Relaxed structures: HfZrO4

Films of HfZrO4 with (010) faces were cut to different thicknesses. Each has the bulk's composition, and bare surfaces. Indices refer to the conventional cell of the ordered crystal (Pmmn). On the tetragonal axes of the simpler crystal in which Zr and Hf aren't told apart, (010) is of the type {100}. The in-plane lattice was held at the bulk's, and all atoms relaxed.

The (010) surface of HfZrO4 (Pmmn), 3.6 Å film, relaxed in PBE (Quantum ESPRESSO):
12
Lattice="10.5246 0 0 0 3.6046 0 0 0 14.8028" pbc="T T F"
O 2.523 0 6.448
O 0.098 0 6.466
O 5.356 0 6.452
O 7.81 0 6.47
Hf 1.31 1.802 6.936
Zr 6.583 1.802 6.945
Zr 3.941 0 7.858
Hf 9.215 0 7.867
O 2.715 1.802 8.332
O 10.426 1.802 8.337
O 5.169 1.802 8.35
O 8.002 1.802 8.355

The (010) surface of HfZrO4 (Pmmn), 5.4 Å film, relaxed in PBE (Quantum ESPRESSO):
18
Lattice="10.5246 0 0 0 3.6046 0 0 0 16.6055" pbc="T T F"
O 2.316 0 6.332
O 7.589 0 6.32
O 5.115 0 6.566
O 10.384 0 6.577
Zr 6.589 1.802 6.649
Hf 1.322 1.802 6.669
Zr 4.059 0 8.303
Hf 9.332 0 8.303
O 0.104 1.802 8.303
O 2.686 1.802 8.303
O 5.377 1.802 8.303
O 7.992 1.802 8.303
Hf 1.322 1.802 9.936
O 5.115 0 10.04
O 10.384 0 10.029
Zr 6.589 1.802 9.957
O 2.316 0 10.274
O 7.589 0 10.286

The (010) surface of HfZrO4 (Pmmn), 7.2 Å film, relaxed in PBE (Quantum ESPRESSO):
24
Lattice="10.5246 0 0 0 3.6046 0 0 0 18.4083" pbc="T T F"
O 0.56 0 6.436
O 2.986 0 6.36
O 5.819 0 6.396
O 8.272 0 6.373
Hf 1.85 1.802 6.801
Zr 7.125 1.802 6.782
Zr 4.438 0 7.851
Hf 9.697 0 7.874
O 3.316 1.802 8.151
O 8.602 1.802 8.154
O 5.843 1.802 8.348
O 0.582 1.802 8.364
O 9.943 0 10.045
O 4.681 0 10.061
O 1.922 0 10.254
O 7.209 0 10.257
Hf 0.827 1.802 10.535
Zr 6.086 1.802 10.558
Zr 3.4 0 11.626
Hf 8.675 0 11.607
O 2.253 1.802 12.035
O 4.706 1.802 12.012
O 7.539 1.802 12.049
O 9.964 1.802 11.972
